Relaxed structures: C6H5ClN2O2

Hydrostatic pressure was applied to C6H5ClN2O2. The atoms and the lattice relaxed at each pressure.

C6H5ClN2O2 (Pc), relaxed in rVV10 (our DFT code):
{"group": "Pc", "cell": {"a": 11.076, "b": 3.684, "c": 16.813, "beta": 97.8}, "sites": [["C", "2a", 0.1165, 0.0724, 0.5658], ["C", "2a", 0.1374, 0.1683, 0.6456], ["C", "2a", 0.2074, 0.1151, 0.5136], ["C", "2a", 0.2512, 0.3181, 0.678], ["C", "2a", 0.3205, 0.2756, 0.5484], ["C", "2a", 0.3406, 0.3766, 0.6302], ["C", "2a", 0.6061, 0.1416, 0.262], ["C", "2a", 0.6339, 0.0567, 0.1869], ["C", "2a", 0.6927, 0.312, 0.3213], ["C", "2a", 0.7508, 0.1345, 0.1662], ["C", "2a", 0.8101, 0.3879, 0.298], ["C", "2a", 0.8375, 0.2981, 0.2207], ["Cl", "2a", 0.2799, 0.439, 0.7793], ["Cl", "2a", 0.7846, 0.0154, 0.0712], ["H", "2a", 0.029, 0.0429, 0.0404], ["H", "2a", 0.0671, 0.1301, 0.6844], ["H", "2a", 0.1025, 0.1076, 0.9133], ["H", "2a", 0.2494, 0.0358, 0.4004], ["H", "2a", 0.4269, 0.4996, 0.154], ["H", "2a", 0.5162, 0.0788, 0.2781], ["H", "2a", 0.5673, 0.074, 0.6426], ["H", "2a", 0.5729, 0.3387, 0.405], ["H", "2a", 0.7201, 0.4867, 0.936], ["H", "2a", 0.9276, 0.3623, 0.2061], ["N", "2a", 0.1837, 0.0081, 0.4366], ["N", "2a", 0.4178, 0.3448, 0.503], ["N", "2a", 0.6594, 0.3936, 0.3932], ["N", "2a", 0.9031, 0.4324, 0.8504], ["O", "2a", 0.0009, 0.3458, 0.8244], ["O", "2a", 0.4095, 0.2322, 0.4307], ["O", "2a", 0.5104, 0.486, 0.0346], ["O", "2a", 0.8869, 0.3592, 0.9218]]}

C6H5ClN2O2 (Pc), at 0.5 GPa, relaxed in rVV10 (our DFT code):
{"group": "Pc", "cell": {"a": 10.989, "b": 3.611, "c": 16.731, "beta": 97.64}, "sites": [["C", "2a", 0.1143, 0.0778, 0.5672], ["C", "2a", 0.1361, 0.1747, 0.6475], ["C", "2a", 0.2061, 0.1188, 0.5147], ["C", "2a", 0.2513, 0.3246, 0.6797], ["C", "2a", 0.3204, 0.28, 0.5493], ["C", "2a", 0.3411, 0.3826, 0.6314], ["C", "2a", 0.6056, 0.1309, 0.2607], ["C", "2a", 0.6334, 0.0472, 0.1851], ["C", "2a", 0.6929, 0.3018, 0.3206], ["C", "2a", 0.7513, 0.1267, 0.1642], ["C", "2a", 0.8113, 0.3783, 0.2971], ["C", "2a", 0.8389, 0.2902, 0.2191], ["Cl", "2a", 0.2813, 0.4456, 0.7815], ["Cl", "2a", 0.7849, 0.0091, 0.0684], ["H", "2a", 0.026, 0.0374, 0.0419], ["H", "2a", 0.0653, 0.1376, 0.6867], ["H", "2a", 0.1001, 0.1088, 0.9143], ["H", "2a", 0.2483, 0.034, 0.401], ["H", "2a", 0.4284, 0.4928, 0.1551], ["H", "2a", 0.515, 0.0669, 0.277], ["H", "2a", 0.5663, 0.0841, 0.6404], ["H", "2a", 0.5719, 0.3307, 0.4045], ["H", "2a", 0.7205, 0.4946, 0.936], ["H", "2a", 0.9298, 0.3551, 0.2044], ["N", "2a", 0.1818, 0.0103, 0.4375], ["N", "2a", 0.4181, 0.3478, 0.5032], ["N", "2a", 0.6594, 0.3842, 0.3928], ["N", "2a", 0.9052, 0.4429, 0.8499], ["O", "2a", 0.0036, 0.352, 0.8235], ["O", "2a", 0.4098, 0.2299, 0.4309], ["O", "2a", 0.5117, 0.4792, 0.0345], ["O", "2a", 0.8896, 0.3729, 0.9221]]}

C6H5ClN2O2 (Pc), at 0.5 GPa, relaxed in r2SCAN+D3(BJ) (VASP):
{"group": "Pc", "cell": {"a": 10.926, "b": 3.585, "c": 16.661, "beta": 97.6}, "sites": [["C", "2a", 0.1155, 0.0731, 0.5675], ["C", "2a", 0.1375, 0.1701, 0.6476], ["C", "2a", 0.2067, 0.1161, 0.5147], ["C", "2a", 0.2524, 0.3234, 0.6796], ["C", "2a", 0.3209, 0.2785, 0.5492], ["C", "2a", 0.3418, 0.3828, 0.631], ["C", "2a", 0.6054, 0.1325, 0.2613], ["C", "2a", 0.6329, 0.0497, 0.1855], ["C", "2a", 0.6928, 0.3041, 0.3209], ["C", "2a", 0.7505, 0.131, 0.1642], ["C", "2a", 0.8107, 0.3827, 0.2969], ["C", "2a", 0.8381, 0.2957, 0.2189], ["Cl", "2a", 0.2816, 0.4469, 0.7803], ["Cl", "2a", 0.7837, 0.0133, 0.0692], ["H", "2a", 0.0274, 0.0445, 0.0423], ["H", "2a", 0.0672, 0.131, 0.6871], ["H", "2a", 0.1, 0.1092, 0.9152], ["H", "2a", 0.2477, 0.0333, 0.401], ["H", "2a", 0.4288, 0.4897, 0.1543], ["H", "2a", 0.515, 0.067, 0.2779], ["H", "2a", 0.5657, 0.082, 0.641], ["H", "2a", 0.5726, 0.3305, 0.4048], ["H", "2a", 0.7207, 0.4927, 0.9359], ["H", "2a", 0.9288, 0.3626, 0.2041], ["N", "2a", 0.1818, 0.0085, 0.4377], ["N", "2a", 0.4179, 0.3472, 0.5029], ["N", "2a", 0.6597, 0.3854, 0.3931], ["N", "2a", 0.9045, 0.4385, 0.8493], ["O", "2a", 0.0023, 0.3479, 0.8228], ["O", "2a", 0.409, 0.2289, 0.4311], ["O", "2a", 0.511, 0.4784, 0.0337], ["O", "2a", 0.8891, 0.3688, 0.9211]]}

C6H5ClN2O2 (Pc), at 1 GPa, relaxed in rVV10 (our DFT code):
{"group": "Pc", "cell": {"a": 10.886, "b": 3.554, "c": 16.681, "beta": 97.23}, "sites": [["C", "2a", 0.1131, 0.0772, 0.5703], ["C", "2a", 0.1363, 0.1713, 0.6508], ["C", "2a", 0.2045, 0.1212, 0.5165], ["C", "2a", 0.2527, 0.323, 0.682], ["C", "2a", 0.3202, 0.2834, 0.5503], ["C", "2a", 0.3422, 0.385, 0.6326], ["C", "2a", 0.6047, 0.1249, 0.26], ["C", "2a", 0.6323, 0.0431, 0.1837], ["C", "2a", 0.6933, 0.2968, 0.3194], ["C", "2a", 0.7507, 0.1252, 0.1618], ["C", "2a", 0.8125, 0.3746, 0.2951], ["C", "2a", 0.8396, 0.2891, 0.2164], ["Cl", "2a", 0.2855, 0.4413, 0.784], ["Cl", "2a", 0.7833, 0.0095, 0.0652], ["H", "2a", 0.0237, 0.0388, 0.0456], ["H", "2a", 0.0659, 0.1315, 0.6911], ["H", "2a", 0.0962, 0.1071, 0.9169], ["H", "2a", 0.2449, 0.0376, 0.4016], ["H", "2a", 0.4303, 0.4883, 0.1556], ["H", "2a", 0.5135, 0.059, 0.2769], ["H", "2a", 0.5645, 0.0887, 0.6391], ["H", "2a", 0.5717, 0.3265, 0.4043], ["H", "2a", 0.7218, 0.4974, 0.9351], ["H", "2a", 0.931, 0.3562, 0.2009], ["N", "2a", 0.1785, 0.015, 0.439], ["N", "2a", 0.4181, 0.3514, 0.5032], ["N", "2a", 0.6602, 0.3793, 0.3922], ["N", "2a", 0.9077, 0.4471, 0.8476], ["O", "2a", 0.0066, 0.3536, 0.8206], ["O", "2a", 0.4091, 0.2284, 0.4309], ["O", "2a", 0.5126, 0.4717, 0.0334], ["O", "2a", 0.8927, 0.3795, 0.9205]]}

C6H5ClN2O2 (Pc), at 1 GPa, relaxed in r2SCAN+D3(BJ) (VASP):
{"group": "Pc", "cell": {"a": 10.72, "b": 3.525, "c": 16.671, "beta": 96.45}, "sites": [["C", "2a", 0.1154, 0.042, 0.5793], ["C", "2a", 0.1435, 0.1318, 0.6592], ["C", "2a", 0.2019, 0.1017, 0.522], ["C", "2a", 0.2599, 0.2984, 0.6863], ["C", "2a", 0.3189, 0.2692, 0.552], ["C", "2a", 0.3453, 0.3718, 0.6334], ["C", "2a", 0.6049, 0.1233, 0.2573], ["C", "2a", 0.6319, 0.0502, 0.1806], ["C", "2a", 0.6939, 0.2959, 0.3159], ["C", "2a", 0.7502, 0.1426, 0.1571], ["C", "2a", 0.8132, 0.3813, 0.2901], ["C", "2a", 0.8396, 0.3065, 0.2109], ["Cl", "2a", 0.2963, 0.4209, 0.7862], ["Cl", "2a", 0.781, 0.036, 0.0606], ["H", "2a", 0.0258, 0.0844, 0.0579], ["H", "2a", 0.0771, 0.0783, 0.7023], ["H", "2a", 0.085, 0.1199, 0.9283], ["H", "2a", 0.2303, 0.0333, 0.404], ["H", "2a", 0.4334, 0.4909, 0.153], ["H", "2a", 0.5139, 0.0495, 0.2754], ["H", "2a", 0.5638, 0.0817, 0.6367], ["H", "2a", 0.5723, 0.3121, 0.4017], ["H", "2a", 0.7219, 0.4967, 0.431], ["H", "2a", 0.9307, 0.3843, 0.1942], ["N", "2a", 0.1693, 0.0021, 0.4453], ["N", "2a", 0.4141, 0.3401, 0.5019], ["N", "2a", 0.6607, 0.3697, 0.389], ["N", "2a", 0.9098, 0.4465, 0.8419], ["O", "2a", 0.0106, 0.3636, 0.8152], ["O", "2a", 0.4015, 0.2162, 0.4306], ["O", "2a", 0.5098, 0.4813, 0.0293], ["O", "2a", 0.8938, 0.3754, 0.914]]}

C6H5ClN2O2 (Pc), at 1.5 GPa, relaxed in rVV10 (our DFT code):
{"group": "Pc", "cell": {"a": 10.65, "b": 3.506, "c": 16.729, "beta": 95.81}, "sites": [["C", "2a", 0.1136, 0.0275, 0.5856], ["C", "2a", 0.1452, 0.1142, 0.6652], ["C", "2a", 0.198, 0.0921, 0.5258], ["C", "2a", 0.2629, 0.2857, 0.6897], ["C", "2a", 0.3168, 0.2623, 0.5533], ["C", "2a", 0.3463, 0.3644, 0.6346], ["C", "2a", 0.6048, 0.1121, 0.254], ["C", "2a", 0.6323, 0.0476, 0.1767], ["C", "2a", 0.6945, 0.2814, 0.3129], ["C", "2a", 0.7517, 0.1452, 0.153], ["C", "2a", 0.8158, 0.3676, 0.2872], ["C", "2a", 0.8424, 0.3029, 0.2071], ["Cl", "2a", 0.3042, 0.408, 0.7898], ["Cl", "2a", 0.782, 0.0533, 0.0545], ["H", "2a", 0.0227, 0.1014, 0.0661], ["H", "2a", 0.0761, 0.1353, 0.935], ["H", "2a", 0.0806, 0.0546, 0.7101], ["H", "2a", 0.2212, 0.023, 0.4061], ["H", "2a", 0.4354, 0.4949, 0.1524], ["H", "2a", 0.5128, 0.0351, 0.2724], ["H", "2a", 0.5637, 0.0808, 0.6324], ["H", "2a", 0.5701, 0.2909, 0.3994], ["H", "2a", 0.7211, 0.4778, 0.4289], ["H", "2a", 0.9343, 0.3849, 0.1902], ["N", "2a", 0.1614, 0.0065, 0.9494], ["N", "2a", 0.4118, 0.3327, 0.5012], ["N", "2a", 0.6602, 0.3492, 0.3866], ["N", "2a", 0.9146, 0.4709, 0.8399], ["O", "2a", 0.0194, 0.4038, 0.8142], ["O", "2a", 0.3977, 0.2028, 0.4299], ["O", "2a", 0.5093, 0.4853, 0.0267], ["O", "2a", 0.8967, 0.3934, 0.9122]]}

C6H5ClN2O2 (Pc), at 1.5 GPa, relaxed in r2SCAN+D3(BJ) (VASP):
{"group": "Pc", "cell": {"a": 10.623, "b": 3.478, "c": 16.619, "beta": 95.96}, "sites": [["C", "2a", 0.1149, 0.0242, 0.5846], ["C", "2a", 0.1457, 0.1131, 0.6644], ["C", "2a", 0.1995, 0.0891, 0.5252], ["C", "2a", 0.2629, 0.2862, 0.6894], ["C", "2a", 0.3178, 0.2596, 0.5533], ["C", "2a", 0.3466, 0.3638, 0.6346], ["C", "2a", 0.6044, 0.1173, 0.2544], ["C", "2a", 0.632, 0.0486, 0.1773], ["C", "2a", 0.6939, 0.2879, 0.3134], ["C", "2a", 0.7513, 0.1436, 0.1535], ["C", "2a", 0.8148, 0.3724, 0.2876], ["C", "2a", 0.8416, 0.3036, 0.2076], ["Cl", "2a", 0.3022, 0.4127, 0.7889], ["Cl", "2a", 0.7816, 0.0442, 0.0561], ["H", "2a", 0.0245, 0.1064, 0.0647], ["H", "2a", 0.0785, 0.1363, 0.9339], ["H", "2a", 0.0811, 0.0542, 0.7091], ["H", "2a", 0.2232, 0.0204, 0.4057], ["H", "2a", 0.4353, 0.4938, 0.1526], ["H", "2a", 0.5125, 0.0421, 0.2727], ["H", "2a", 0.5634, 0.0808, 0.633], ["H", "2a", 0.5704, 0.2996, 0.3996], ["H", "2a", 0.7208, 0.4873, 0.429], ["H", "2a", 0.9334, 0.3845, 0.1908], ["N", "2a", 0.1636, 0.01, 0.9487], ["N", "2a", 0.4122, 0.3309, 0.5015], ["N", "2a", 0.6597, 0.3596, 0.3868], ["N", "2a", 0.913, 0.4644, 0.84], ["O", "2a", 0.0169, 0.3964, 0.8143], ["O", "2a", 0.398, 0.2028, 0.4303], ["O", "2a", 0.509, 0.4864, 0.0273], ["O", "2a", 0.8953, 0.3868, 0.9121]]}

C6H5ClN2O2 (Pc), at 2 GPa, relaxed in rVV10 (our DFT code):
{"group": "Pc", "cell": {"a": 10.593, "b": 3.473, "c": 16.659, "beta": 95.7}, "sites": [["C", "2a", 0.1132, 0.0227, 0.5871], ["C", "2a", 0.1456, 0.1099, 0.667], ["C", "2a", 0.1972, 0.0889, 0.5267], ["C", "2a", 0.2637, 0.2848, 0.6909], ["C", "2a", 0.3167, 0.2614, 0.5538], ["C", "2a", 0.3467, 0.3659, 0.6352], ["C", "2a", 0.6042, 0.1081, 0.2531], ["C", "2a", 0.6321, 0.0422, 0.1755], ["C", "2a", 0.6943, 0.279, 0.3121], ["C", "2a", 0.7522, 0.14, 0.1516], ["C", "2a", 0.8166, 0.3631, 0.2864], ["C", "2a", 0.8434, 0.2981, 0.2059], ["Cl", "2a", 0.3058, 0.4095, 0.7912], ["Cl", "2a", 0.7822, 0.047, 0.0527], ["H", "2a", 0.0219, 0.1089, 0.068], ["H", "2a", 0.0737, 0.1411, 0.9365], ["H", "2a", 0.0815, 0.0479, 0.7125], ["H", "2a", 0.2191, 0.0166, 0.4062], ["H", "2a", 0.4359, 0.4897, 0.1526], ["H", "2a", 0.5117, 0.0314, 0.2716], ["H", "2a", 0.5633, 0.0874, 0.6311], ["H", "2a", 0.569, 0.2898, 0.3989], ["H", "2a", 0.7208, 0.4793, 0.4284], ["H", "2a", 0.9358, 0.3809, 0.1888], ["N", "2a", 0.1597, 0.011, 0.9502], ["N", "2a", 0.4116, 0.3322, 0.5011], ["N", "2a", 0.6595, 0.3501, 0.3859], ["N", "2a", 0.9162, 0.4783, 0.8394], ["O", "2a", 0.0223, 0.4177, 0.814], ["O", "2a", 0.3974, 0.197, 0.4298], ["O", "2a", 0.5093, 0.4811, 0.026], ["O", "2a", 0.8975, 0.3966, 0.9118]]}
